Relaxed structures: AlOCl

Sheets with different numbers of (001) layers were taken from layered AlOCl, stacked as in the bulk. Each sheet stands free in vacuum, and its atoms and in-plane lattice relaxed.

A sheet of AlOCl (Pmmn), 1 layer, relaxed in PBE+D3(BJ) (VASP):
6
Lattice="3.6347 0 0 0 3.15 0 0 0 18.021" pbc="T T F"
Cl 1.817 1.575 6.497
Al 1.817 0 8.178
O 0 0 8.619
O 1.817 1.575 9.402
Al 0 1.575 9.843
Cl 0 0 11.524

A sheet of AlOCl (Pmmn), 2 layers, relaxed in PBE+D3(BJ) (VASP):
12
Lattice="3.6353 0 0 0 3.1492 0 0 0 25.8674" pbc="T T F"
Cl 1.818 1.575 6.506
Al 1.818 0 8.186
O 0 0 8.625
O 1.818 1.575 9.411
Al 0 1.575 9.849
Cl 0 0 11.526
Cl 1.818 1.575 14.341
Al 1.818 0 16.018
O 0 0 16.457
O 1.818 1.575 17.242
Al 0 1.575 17.681
Cl 0 0 19.362

A sheet of AlOCl (Pmmn), 3 layers, relaxed in PBE+D3(BJ) (VASP):
18
Lattice="3.6346 0 0 0 3.1493 0 0 0 33.7137" pbc="T T F"
Cl 1.817 1.575 6.479
Al 1.817 0 8.16
O 0 0 8.599
O 1.817 1.575 9.385
Al 0 1.575 9.824
Cl 0 0 11.501
Cl 1.817 1.575 14.349
Al 1.817 0 16.026
O 0 0 16.464
O 1.817 1.575 17.25
Al 0 1.575 17.688
Cl 0 0 19.365
Cl 1.817 1.575 22.213
Al 1.817 0 23.89
O 0 0 24.329
O 1.817 1.575 25.114
Al 0 1.575 25.553
Cl 0 0 27.234
